Relaxed structures: TaMo4

Films of TaMo4 with (110) faces were cut to different thicknesses. Each has the bulk's composition, and bare surfaces. Indices refer to the conventional cell of the ordered crystal (I4/m). On the cubic axes of the simpler crystal in which Mo and Ta aren't told apart, (110) is of the type {310}. The in-plane lattice was held at the bulk's, and all atoms relaxed.

The (110) surface of TaMo4 (I4/m), 5.0 Å film, relaxed in LDA (VASP):
5
Lattice="3.1409 0 0 -1.5704 4.9681 0 0 0 17.01" pbc="T T F"
Mo 1.57 3.628 6.698
Mo 1.57 0.432 7.494
Ta 0 2.484 8.505
Mo 1.57 4.536 9.516
Mo 1.57 1.34 10.312

The (110) surface of TaMo4 (I4/m), 9.9 Å film, relaxed in LDA (VASP):
10
Lattice="3.1409 0 0 -1.5704 4.9681 0 0 0 21.9786" pbc="T T F"
Mo 1.57 3.661 6.702
Mo 1.57 0.436 7.513
Ta 0 2.485 8.484
Mo 1.57 4.496 9.532
Mo 1.57 1.494 10.508
Mo 0 3.474 11.471
Mo 0 0.472 12.446
Ta 1.57 2.483 13.494
Mo 0 4.532 14.466
Mo 0 1.307 15.277

The (110) surface of TaMo4 (I4/m), 14.9 Å film, relaxed in LDA (VASP):
15
Lattice="3.1409 0 0 -1.5704 4.9681 0 0 0 26.9472" pbc="T T F"
Mo 1.57 3.652 6.7
Mo 1.57 0.425 7.515
Ta 0 2.477 8.48
Mo 1.57 4.491 9.535
Mo 1.57 1.491 10.511
Mo 0 3.49 11.474
Mo 0 0.478 12.473
Ta 1.57 2.484 13.474
Mo 0 4.49 14.474
Mo 0 1.478 15.473
Mo 1.57 3.477 16.437
Mo 1.57 0.477 17.413
Ta 0 2.491 18.467
Mo 1.57 4.543 19.432
Mo 1.57 1.316 20.248
